Relaxed structures: AuGaAl

The amount of Ag in strained AuGaAl was varied, by putting it in place of one Au atom in cells of 24 and 12 atoms. In each cell the atoms and the lattice normal to the strained plane relaxed.

Ag substituting for Au in AuGaAl (I-4m2), under +4.5% of biaxial strain in the (001) plane, 12.5% Ag, relaxed in PBEsol (VASP):
{"group": "I-4m2", "cell": {"a": 8.899, "c": 11.382}, "sites": [["Ag", "2a", 0, 0, 0], ["Al", "8i", 0, 0.2503, 0.3745], ["Al", "8i", 0, 0.2535, 0.8742], ["Au", "2b", 0, 0, 0.5], ["Au", "4f", 0, 0.5, 0.0007], ["Au", "8h", 0.25, 0.25, 0.25], ["Ga", "8i", 0, 0.2494, 0.1243], ["Ga", "8i", 0, 0.25, 0.6246]]}

Ag substituting for Au in AuGaAl (I-4m2), under +4.5% of biaxial strain in the (001) plane, 25% Ag, relaxed in PBEsol (VASP):
{"group": "I-42m", "cell": {"a": 6.293, "c": 11.356}, "sites": [["Ag", "2a", 0, 0, 0], ["Al", "8i", 0.247, 0.247, 0.6263], ["Au", "2b", 0, 0, 0.5], ["Au", "4d", 0, 0.5, 0.25], ["Ga", "8i", 0.2486, 0.2486, 0.8761]]}
